Relaxed structures: Rb2SrSn2Se4

In Rb2SrSn2Se4, one Se atom in 12 (7-fold site) was replaced by P or I. All runs used one cell of 27 atoms, in which the atoms and the lattice relaxed.

Rb2SrSn2Se4 (C2/m), relaxed in r2SCAN:
{"group": "C2/m", "cell": {"a": 18.077, "b": 4.248, "c": 8.861, "beta": 118.05}, "sites": [["Rb", "4i", 0.1164, 0, 0.5438], ["Se", "4i", 0.044, 0.5, 0.7925], ["Se", "4i", 0.1892, 0, 0.2492], ["Sn", "4i", 0.1967, 0.5, 0.0518], ["Sr", "2a", 0, 0, 0]]}

Rb2SrSn2Se4 (C2/m), relaxed in HSE06:
{"group": "C2/m", "cell": {"a": 18.16, "b": 4.259, "c": 8.867, "beta": 117.6}, "sites": [["Rb", "4i", 0.1178, 0, 0.5451], ["Se", "4i", 0.045, 0.5, 0.7944], ["Se", "4i", 0.1873, 0, 0.2447], ["Sn", "4i", 0.1958, 0.5, 0.0507], ["Sr", "2a", 0, 0, 0]]}

P substituting for Se (7-fold site) in Rb2SrSn2Se4 (C2/m), 1 in 12, relaxed in r2SCAN:
27
Lattice="4.106 0 -7.8263 -9.0383 6.2937 0.0551 9.0383 6.2937 -0.0551" pbc="T T T"
Sr 4.08 4.225 -7.788
Sr 4.08 8.363 -7.788
Sn 7.462 6.294 -7.456
Sn -1.603 4.272 -7.435
Sn -1.603 8.316 -7.435
Se 2.419 2.076 -6.21
Se 2.419 10.511 -6.21
P 2.507 6.294 -6.136
Se 6.557 4.121 -5.914
Se 6.557 8.466 -5.914
Se -2.6 6.294 -5.841
Rb 0.164 4.235 -4.267
Rb 9.181 6.294 -4.311
Rb 0.164 8.352 -4.267
Rb 3.948 4.214 -3.628
Rb 3.948 8.374 -3.628
Rb -5.024 6.294 -3.415
Se 6.576 6.294 -2.011
Se -2.409 4.231 -1.941
Se -2.409 8.356 -1.941
Se 1.629 2.097 -1.651
Se 1.629 10.491 -1.651
Se 1.666 6.294 -1.623
Sn 5.68 4.147 -0.457
Sn 5.68 8.44 -0.457
Sn -3.158 6.294 -0.17
Sr 8.983 6.294 -0.077

P substituting for Se (7-fold site) in Rb2SrSn2Se4 (C2/m), 1 in 12, relaxed in PBEsol:
27
Lattice="4.0408 0 -7.7163 -8.918 6.2196 0.0421 8.918 6.2196 -0.0421" pbc="T T T"
Sr 4.017 4.174 -7.679
Sr 4.017 8.265 -7.679
Sn 7.357 6.22 -7.357
Sn -1.583 4.226 -7.348
Sn -1.583 8.213 -7.348
Se 2.391 2.051 -6.09
Se 2.391 10.388 -6.09
P 2.48 6.22 -6.023
Se 6.463 4.079 -5.805
Se 6.463 8.36 -5.805
Se -2.575 6.22 -5.737
Rb 9.056 6.22 -4.251
Rb 0.162 4.186 -4.223
Rb 0.162 8.253 -4.223
Rb 3.885 4.167 -3.564
Rb 3.885 8.272 -3.564
Rb -4.974 6.22 -3.365
Se 6.485 6.22 -1.993
Se -2.379 4.185 -1.942
Se -2.379 8.254 -1.942
Se 1.593 2.074 -1.656
Se 1.593 10.365 -1.656
Se 1.627 6.22 -1.633
Sn 5.596 4.098 -0.431
Sn 5.596 8.341 -0.431
Sn -3.121 6.22 -0.173
Sr 8.865 6.22 -0.062

P substituting for Se (7-fold site) in Rb2SrSn2Se4 (C2/m), 1 in 12, relaxed in HSE06:
27
Lattice="4.0745 0 -7.8492 -9.0667 6.3014 0.004 9.0667 6.3014 -0.004" pbc="T T T"
Sr 4.051 4.232 -7.804
Sr 4.051 8.371 -7.804
Sn -1.66 4.29 -7.494
Sn 7.439 6.301 -7.461
Sn -1.66 8.313 -7.494
Se 2.369 2.081 -6.257
Se 2.369 10.521 -6.257
P 2.467 6.301 -6.159
Se 6.536 4.115 -5.946
Se -2.672 6.301 -5.922
Se 6.536 8.488 -5.946
Rb 0.128 4.241 -4.305
Rb 9.177 6.301 -4.295
Rb 0.128 8.362 -4.305
Rb 3.949 4.23 -3.628
Rb 3.949 8.373 -3.628
Rb -5.031 6.301 -3.438
Se 6.593 6.301 -1.956
Se -2.407 4.254 -1.929
Se -2.407 8.349 -1.929
Se 1.643 2.096 -1.635
Se 1.678 6.301 -1.6
Se 1.643 10.507 -1.635
Sn 5.7 4.144 -0.429
Sn 5.7 8.459 -0.429
Sn -3.159 6.301 -0.178
Sr 9.001 6.301 -0.03

I substituting for Se (7-fold site) in Rb2SrSn2Se4 (C2/m), 1 in 12, spin-polarized, relaxed in r2SCAN:
27
Lattice="3.9832 0 -7.9472 -9.1329 6.3927 -0.1375 9.1329 6.3927 0.1375" pbc="T T T"
Sn -1.807 4.325 -7.753
Sn -1.807 8.461 -7.753
Sn 7.32 6.393 -7.457
Se 2.291 2.145 -6.348
Se 2.291 10.64 -6.348
Se -2.775 6.393 -6.166
Se 6.393 4.174 -6.007
Se 6.393 8.611 -6.007
I 2.747 6.393 -5.647
Rb -0.046 4.205 -4.461
Rb -0.046 8.581 -4.461
Rb 9.079 6.393 -4.281
Rb -5.317 6.393 -3.817
Rb 4.106 4.083 -3.4
Rb 4.106 8.702 -3.4
Se -2.378 4.218 -2.025
Se -2.378 8.568 -2.025
Se 6.717 6.393 -1.832
Se 1.582 2.124 -1.662
Se 1.582 10.661 -1.662
Se 1.662 6.393 -1.525
Sn -3.445 6.393 -0.656
Sn 5.761 4.269 -0.296
Sn 5.761 8.516 -0.296
Sr 0.02 4.226 -0.027
Sr 0.02 8.559 -0.027
Sr 9.098 6.393 0.111

I substituting for Se (7-fold site) in Rb2SrSn2Se4 (C2/m), 1 in 12, spin-polarized, relaxed in PBEsol:
27
Lattice="3.904 0 -7.8568 -8.9613 6.3189 -0.1409 8.9613 6.3189 0.1409" pbc="T T T"
Sn -1.754 4.298 -7.69
Sn -1.754 8.34 -7.69
Sn 7.182 6.319 -7.369
Se 2.249 2.127 -6.251
Se 2.249 10.51 -6.251
Se -2.718 6.319 -6.073
Se 6.268 4.121 -5.93
Se 6.268 8.517 -5.93
I 2.69 6.319 -5.581
Rb -0.055 4.15 -4.42
Rb -0.055 8.488 -4.42
Rb 8.921 6.319 -4.229
Rb -5.17 6.319 -3.717
Rb 4.013 4.052 -3.357
Rb 4.013 8.586 -3.357
Se -2.359 4.174 -2.032
Se -2.359 8.464 -2.032
Se 6.577 6.319 -1.825
Se 1.538 2.09 -1.677
Se 1.538 10.548 -1.677
Se 1.627 6.319 -1.549
Sn -3.298 6.319 -0.571
Sn 5.62 4.227 -0.274
Sn 5.62 8.411 -0.274
Sr 0.02 4.174 -0.044
Sr 0.02 8.464 -0.044
Sr 8.918 6.319 0.125

I substituting for Se (7-fold site) in Rb2SrSn2Se4 (C2/m), 1 in 12, spin-polarized, relaxed in HSE06:
27
Lattice="3.889 0 -7.9723 -9.1785 6.4122 -0.269 9.1785 6.4122 0.269" pbc="T T T"
Sn -1.945 4.337 -7.871
Sn -1.945 8.487 -7.871
Sn 7.238 6.412 -7.416
Se 2.164 2.147 -6.421
Se 2.164 10.678 -6.421
Se -2.931 6.412 -6.321
Se 6.296 4.17 -6.013
Se 6.296 8.655 -6.013
I 2.659 6.412 -5.646
Rb -0.158 4.208 -4.573
Rb -0.158 8.616 -4.573
Rb 9.048 6.412 -4.25
Rb -5.39 6.412 -3.892
Rb 4.101 4.163 -3.334
Rb 4.101 8.661 -3.334
Se -2.362 4.228 -2.031
Se -2.362 8.597 -2.031
Se 6.771 6.412 -1.726
Se 1.609 2.136 -1.63
Se 1.609 10.689 -1.63
Se 1.695 6.412 -1.457
Sn -3.448 6.412 -0.698
Sn 5.801 4.279 -0.222
Sn 5.801 8.545 -0.222
Sr 0.028 4.233 -0.017
Sr 0.028 8.592 -0.017
Sr 9.139 6.412 0.23
